Relaxed structures: Ni2Ge

Biaxial strain was applied to Ni2Ge in the (001) plane. Positive strain is tensile. The atoms and the rest of the lattice relaxed, so that the only stress is the imposed one.

Ni2Ge (Pnma), -0.75% biaxial strain in the (001) plane, relaxed in PBE (Quantum ESPRESSO):
{"group": "Pnma", "cell": {"a": 5.118, "b": 3.806, "c": 7.326}, "sites": [["Ge", "4c", 0.2096, 0.75, 0.1141], ["Ni", "4c", 0.0468, 0.75, 0.7917], ["Ni", "4c", 0.171, 0.75, 0.4401]]}

Ni2Ge (Pnma), -1.5% biaxial strain in the (001) plane, relaxed in PBE (Quantum ESPRESSO):
{"group": "Pnma", "cell": {"a": 5.079, "b": 3.778, "c": 7.386}, "sites": [["Ge", "4c", 0.2071, 0.75, 0.1144], ["Ni", "4c", 0.0496, 0.75, 0.7902], ["Ni", "4c", 0.1713, 0.75, 0.4398]]}

Ni2Ge (Pnma), -2.25% biaxial strain in the (001) plane, relaxed in PBE (Quantum ESPRESSO):
{"group": "Pnma", "cell": {"a": 5.041, "b": 3.749, "c": 7.473}, "sites": [["Ge", "4c", 0.204, 0.75, 0.1143], ["Ni", "4c", 0.0531, 0.75, 0.7878], ["Ni", "4c", 0.1714, 0.75, 0.4392]]}

Ni2Ge (Pnma), -2.25% biaxial strain in the (001) plane, other dimensions held, relaxed in PBE (Quantum ESPRESSO):
{"group": "Pnma", "cell": {"a": 5.041, "b": 3.749, "c": 7.269}, "sites": [["Ge", "4c", 0.2055, 0.75, 0.1129], ["Ni", "4c", 0.0494, 0.75, 0.7886], ["Ni", "4c", 0.1709, 0.75, 0.4391]]}
